Relaxed structures: NbWAl6

In NbWAl6, every Nb atom was replaced by Ti, Mo or Ta. Each began in the structure of NbWAl6, and the atoms and the lattice relaxed within its symmetry.

TiWAl6 (C2/m), relaxed in PBEsol (GPAW):
{"group": "C2/m", "cell": {"a": 9.218, "b": 3.776, "c": 7.626, "beta": 114.28}, "sites": [["Al", "4i", 0.0036, 0.5, 0.2525], ["Al", "4i", 0.248, 0, 0.8741], ["Al", "4i", 0.2484, 0.5, 0.6254], ["Ti", "2c", 0, 0, 0.5], ["W", "2a", 0, 0, 0]]}
